Relaxed structures: Al2AsSb

Biaxial strain was applied to Al2AsSb in the (0001) plane. Positive strain is tensile. Indices refer to the conventional cell of the ordered crystal (R3m). The atoms and the rest of the lattice relaxed, so that the only stress is the imposed one.

Al2AsSb (R3m), -0.5% biaxial strain in the (0001) plane, relaxed in PBEsol (VASP):
{"group": "R3m", "cell": {"a": 4.168, "c": 20.628}, "sites": [["Al", "3a", 0, 0, 0.1301], ["Al", "3a", 0, 0, 0.6191], ["As", "3a", 0, 0, 0.4996], ["Sb", "3a", 0, 0, 0.0011]]}

Al2AsSb (R3m), +0.5% biaxial strain in the (0001) plane, relaxed in PBEsol (VASP):
{"group": "R3m", "cell": {"a": 4.209, "c": 20.515}, "sites": [["Al", "3a", 0, 0, 0.1305], ["Al", "3a", 0, 0, 0.6196], ["As", "3a", 0, 0, 0.4993], ["Sb", "3a", 0, 0, 0.0006]]}

Al2AsSb (R3m), +1% biaxial strain in the (0001) plane, relaxed in PBEsol (VASP):
{"group": "R3m", "cell": {"a": 4.23, "c": 20.459}, "sites": [["Al", "3a", 0, 0, 0.1306], ["Al", "3a", 0, 0, 0.6198], ["As", "3a", 0, 0, 0.4992], ["Sb", "3a", 0, 0, 0.0004]]}

Al2AsSb (R3m), +1% biaxial strain in the (0001) plane, other dimensions held, relaxed in PBEsol (VASP):
{"group": "R3m", "cell": {"a": 4.23, "c": 20.567}, "sites": [["Al", "3a", 0, 0, 0.1304], ["Al", "3a", 0, 0, 0.6197], ["As", "3a", 0, 0, 0.4994], ["Sb", "3a", 0, 0, 0.0005]]}
